Relaxed structures: Hf3Te

Films of Hf3Te were cut with (100) or (110) faces. Each has the bulk's composition, and bare surfaces. The in-plane lattice was held at the bulk's, and all atoms relaxed.

The (100) surface of Hf3Te (I-4), 11.1 Å film, relaxed in r2SCAN:
32
Lattice="11.2168 0 0 0 5.5945 0 0 0 23.7386" pbc="T T F"
Te 2.456 1.229 6.006
Hf 1.898 4.052 6.719
Hf 6.377 5.156 7.502
Hf 4.463 2.864 7.837
Hf 0.168 1.295 7.927
Te 10.553 4.055 7.923
Hf 7.998 2.846 8.51
Hf 3.411 0.082 8.754
Hf 8.818 0.127 9.549
Hf 1.95 3.005 9.625
Te 5.966 1.259 9.683
Hf 5.643 4.089 10.313
Hf 0.924 0.371 10.695
Hf 10.162 2.652 10.757
Hf 3.907 1.651 11.613
Te 3.152 4.429 11.766
Te 8.065 4.429 11.973
Hf 7.31 1.651 12.125
Hf 10.292 0.371 13.044
Hf 1.055 2.652 12.981
Hf 5.574 4.089 13.425
Te 5.251 1.259 14.055
Hf 9.266 3.005 14.114
Hf 2.399 0.127 14.19
Hf 7.806 0.082 14.985
Hf 3.219 2.846 15.229
Hf 11.049 1.295 15.812
Te 0.663 4.055 15.816
Hf 6.754 2.864 15.902
Hf 4.84 5.156 16.237
Hf 9.318 4.052 17.02
Te 8.761 1.229 17.733

The (100) surface of Hf3Te (I-4), 11.1 Å film, relaxed in PBEsol:
32
Lattice="11.1111 0 0 0 5.5564 0 0 0 23.7386" pbc="T T F"
Te 2.466 1.239 6.114
Hf 1.904 4.05 6.765
Hf 6.333 5.123 7.532
Hf 4.442 2.843 7.876
Hf 0.13 1.291 7.953
Te 10.477 4.035 7.997
Hf 7.925 2.825 8.539
Hf 3.375 0.077 8.798
Hf 8.737 0.132 9.582
Hf 1.93 2.967 9.619
Te 5.916 1.24 9.708
Hf 5.605 4.053 10.329
Hf 0.892 0.348 10.681
Hf 10.064 2.638 10.761
Hf 3.861 1.637 11.608
Te 3.116 4.397 11.746
Te 7.995 4.397 11.993
Hf 7.25 1.637 12.13
Hf 1.047 2.638 12.977
Hf 10.22 0.348 13.058
Hf 5.506 4.053 13.409
Te 5.195 1.24 14.031
Hf 9.182 2.967 14.12
Hf 2.374 0.132 14.156
Hf 7.736 0.077 14.941
Hf 3.186 2.825 15.2
Te 0.634 4.035 15.741
Hf 10.981 1.291 15.786
Hf 6.67 2.843 15.863
Hf 4.779 5.123 16.206
Hf 9.207 4.05 16.973
Te 8.645 1.239 17.624

The (110) surface of Hf3Te (I-4), 7.9 Å film, relaxed in r2SCAN:
16
Lattice="8.4103 0.0072 0 -1.8652 5.2744 0 0 0 19.3847" pbc="T T F"
Te 1.249 1.578 6.386
Te 5.514 3.088 6.388
Hf 6.999 0.71 7.248
Hf -0.276 4.07 7.248
Hf 2.838 3.868 7.254
Hf 3.782 1.202 8.141
Hf 0.59 0.918 9.693
Hf 6.441 2.987 9.692
Hf 1.045 4.121 9.693
Hf 4.074 5.193 9.692
Hf 3.781 1.202 11.244
Hf 6.999 0.709 12.137
Hf 2.839 3.869 12.13
Hf -0.277 4.071 12.137
Te 1.248 1.579 12.996
Te 5.514 3.087 12.998

The (110) surface of Hf3Te (I-4), 7.9 Å film, relaxed in PBEsol:
16
Lattice="8.3335 0.0002 0 -1.8526 5.2385 0 0 0 19.3847" pbc="T T F"
Te 1.242 1.568 6.494
Te 5.455 3.058 6.491
Hf 2.792 3.887 7.237
Hf 6.94 0.708 7.273
Hf -0.289 4.045 7.274
Hf 3.735 1.223 8.179
Hf 0.605 0.878 9.692
Hf 6.385 2.922 9.693
Hf 1.073 4.042 9.693
Hf 4.032 5.088 9.692
Hf 3.734 1.223 11.205
Hf 6.942 0.708 12.111
Hf 2.792 3.887 12.147
Hf -0.287 4.045 12.112
Te 1.243 1.569 12.894
Te 5.456 3.058 12.891
